Computed properties of Li3AsSSe3 (Cc)

Li3AsSSe3 was derived from Cu3AsSSe3 (Cm) by replacing Cu by Li, then rearranging the Li and As atoms into a pattern of space group Cc.

We optimised the atoms and lattice with plane-wave r2SCAN in VASP, keeping the symmetry. For comparison we relaxed it with PBEsol (VASP).

Computing times, on virtual CPUs of a shared Intel Xeon server
Method | k-points | One run
r2SCAN (VASP) | 5×5×4 | not given
r2SCAN (GPAW) | 5×5×4 | 4.5 min on 2 CPUs
PBEsol (VASP) | 5×5×4 | not given
mBEEF (VASP) | 5×5×4 | not given
HSE06 (VASP) | 3×3×2 | not given
HSE12 (VASP) | 3×3×2 | not given
One run is the wall time to compute the 16-atom cell from scratch, at fixed geometry with those k-points, plus any analysis of its bands, orbitals and charges, which differs between methods.

An atom moved by 0.8 Å as the cell relaxed, so its bonds may not be those that it was built with. The cell's proportions changed by 71% as it relaxed. A machine-learned potential finds that this structure, once disturbed, distorts and gains at least 75 meV per atom. The relaxed crystal lies within 0.1 Å of the higher symmetry Ama2. In a test of crystals so near a higher symmetry, about one in twenty had stopped over 1 meV per atom short of its minimum. The formation energy's elemental references include the S8 molecule. The density of states is a broadened average over interpolated bands, and can be 20% or more from the value at the Fermi level itself. In r2SCAN another ordering, of space group Cm, lies 136 meV/atom lower.

{"space_group": "Cc (No. 9)", "abc_angstrom": [8.824, 6.654, 10.518], "angles": [90, 90.11, 90], "sites": [["S", "4a", 0.1702, 0.2554, 0.2607], ["Li", "4a", 0.1837, 0.7427, 0.0025], ["Li", "4a", 0.438, 0.0076, 0.762], ["As", "4a", 0.016, 0.0018, 0.2595], ["Li", "4a", 0.186, 0.2625, 0.018], ["Se", "4a", 0.1832, 0.7332, 0.26], ["Se", "4a", 0.4289, 0.0018, 0.5113], ["Se", "4a", 0.4362, 0.5022, 0.0108]]}

Formation energy (eV/atom): r2SCAN gives −0.745, PBEsol gives −0.663
Volume per atom (Å³): r2SCAN gives 19.30, PBEsol gives 18.30
Density of states within 0.4 eV of E_F (states/eV per atom): r2SCAN gives 0.38, PBEsol gives 0.28

It has no band gap in r2SCAN, and the states at the Fermi level are mainly Se p. The machine-learned potential MACE-MPA-0 has no result, as it relaxes the crystal to another structure.